Relaxed structures: Ni4AgCuSn2

In Ni4AgCuSn2, every Ag atom was replaced by Pd or Au. Each began in the structure of Ni4AgCuSn2, and the atoms and the lattice relaxed within its symmetry.

Ni4PdCuSn2 (R-3m), unstable to distortion according to a learned potential, relaxed in PBE (VASP):
{"group": "R-3m", "cell": {"a": 4.274, "c": 21.005}, "sites": [["Cu", "3a", 0, 0, 0], ["Ni", "6c", 0, 0, 0.119], ["Ni", "6c", 0, 0, 0.371], ["Pd", "3b", 0, 0, 0.5], ["Sn", "6c", 0, 0, 0.2476]]}
